Relaxed structures: CsPbBr3

In CsPbBr3, a fraction x of the Br atoms was replaced by I. Every composition used one cell of 5 atoms with 3 of these sites, and the atoms and the lattice relaxed.

CsPbIBr2 (P4/mmm), unstable to distortion according to a learned potential, relaxed in r2SCAN (VASP):
{"group": "P4/mmm", "cell": {"a": 5.948, "c": 6.362}, "sites": [["Br", "2e", 0, 0.5, 0.5], ["Cs", "1a", 0, 0, 0], ["I", "1c", 0.5, 0.5, 0], ["Pb", "1d", 0.5, 0.5, 0.5]]}

CsPbIBr2 (P4/mmm), unstable to distortion according to a learned potential, relaxed in PBE (VASP):
{"group": "P4/mmm", "cell": {"a": 6.008, "c": 6.43}, "sites": [["Br", "2e", 0, 0.5, 0.5], ["Cs", "1a", 0, 0, 0], ["I", "1c", 0.5, 0.5, 0], ["Pb", "1d", 0.5, 0.5, 0.5]]}

CsPbI2Br (P4/mmm), unstable to distortion according to a learned potential, relaxed in r2SCAN (VASP):
{"group": "P4/mmm", "cell": {"a": 6.365, "c": 5.928}, "sites": [["Br", "1c", 0.5, 0.5, 0], ["Cs", "1a", 0, 0, 0], ["I", "2e", 0, 0.5, 0.5], ["Pb", "1d", 0.5, 0.5, 0.5]]}

CsPbI2Br (P4/mmm), unstable to distortion according to a learned potential, relaxed in PBE (VASP):
{"group": "P4/mmm", "cell": {"a": 6.426, "c": 5.988}, "sites": [["Br", "1c", 0.5, 0.5, 0], ["Cs", "1a", 0, 0, 0], ["I", "2e", 0, 0.5, 0.5], ["Pb", "1d", 0.5, 0.5, 0.5]]}

CsPbI3 (Pm-3m), unstable to distortion according to a learned potential, relaxed in r2SCAN (VASP):
{"group": "Pm-3m", "cell": {"a": 6.349}, "sites": [["Cs", "1a", 0, 0, 0], ["I", "3c", 0, 0.5, 0.5], ["Pb", "1b", 0.5, 0.5, 0.5]]}
